Relaxed structures: Zr4C2SbAs

In Zr4C2SbAs, one As atom in 4 was replaced by Zn or Pb. All runs used one cell of 32 atoms, in which the atoms and the lattice relaxed.

Zn substituting for As in Zr4C2SbAs (P-6m2), 1 in 4, relaxed in r2SCAN (VASP):
{"group": "P-6m2", "cell": {"a": 6.88, "c": 13.48}, "sites": [["As", "3k", 0.5016, 0.0033, 0.5], ["C", "2i", "2/3", "1/3", 0.2604], ["C", "6n", 0.1678, 0.3355, 0.2608], ["Sb", "1c", "1/3", "2/3", 0], ["Sb", "3j", 0.3321, 0.166, 0], ["Zn", "1b", 0, 0, 0.5], ["Zr", "2g", 0, 0, 0.1699], ["Zr", "2h", "1/3", "2/3", 0.357], ["Zr", "6n", 0.0013, 0.5007, 0.1691], ["Zr", "6n", 0.3366, 0.1683, 0.3524]]}

Zn substituting for As in Zr4C2SbAs (P-6m2), 1 in 4, relaxed in PBEsol (VASP):
{"group": "P-6m2", "cell": {"a": 6.776, "c": 13.501}, "sites": [["As", "3k", 0.5022, 0.0043, 0.5], ["C", "2i", "2/3", "1/3", 0.26], ["C", "6n", 0.1676, 0.3353, 0.2606], ["Sb", "1c", "1/3", "2/3", 0], ["Sb", "3j", 0.3317, 0.1659, 0], ["Zn", "1b", 0, 0, 0.5], ["Zr", "2g", 0, 0, 0.1696], ["Zr", "2h", "1/3", "2/3", 0.3555], ["Zr", "6n", 0.0011, 0.5006, 0.1689], ["Zr", "6n", 0.336, 0.168, 0.3517]]}

Pb substituting for As in Zr4C2SbAs (P-6m2), 1 in 4, relaxed in r2SCAN (VASP):
{"group": "P-6m2", "cell": {"a": 6.904, "c": 13.573}, "sites": [["As", "3k", 0.5014, 0.0028, 0.5], ["C", "2i", "2/3", "1/3", 0.2555], ["C", "6n", 0.1671, 0.3343, 0.2587], ["Pb", "1b", 0, 0, 0.5], ["Sb", "1c", "1/3", "2/3", 0], ["Sb", "3j", 0.3323, 0.1661, 0], ["Zr", "2g", 0, 0, 0.1687], ["Zr", "2h", "1/3", "2/3", 0.3549], ["Zr", "6n", 0.0023, 0.5012, 0.1672], ["Zr", "6n", 0.3439, 0.1719, 0.3474]]}

Pb substituting for As in Zr4C2SbAs (P-6m2), 1 in 4, relaxed in PBEsol (VASP):
{"group": "P-6m2", "cell": {"a": 6.804, "c": 13.577}, "sites": [["As", "3k", 0.5023, 0.0046, 0.5], ["C", "2i", "2/3", "1/3", 0.2549], ["C", "6n", 0.1674, 0.3347, 0.2583], ["Pb", "1b", 0, 0, 0.5], ["Sb", "1c", "1/3", "2/3", 0], ["Sb", "3j", 0.3319, 0.166, 0], ["Zr", "2g", 0, 0, 0.1683], ["Zr", "2h", "1/3", "2/3", 0.354], ["Zr", "6n", 0.0022, 0.5011, 0.1668], ["Zr", "6n", 0.3431, 0.1715, 0.3467]]}
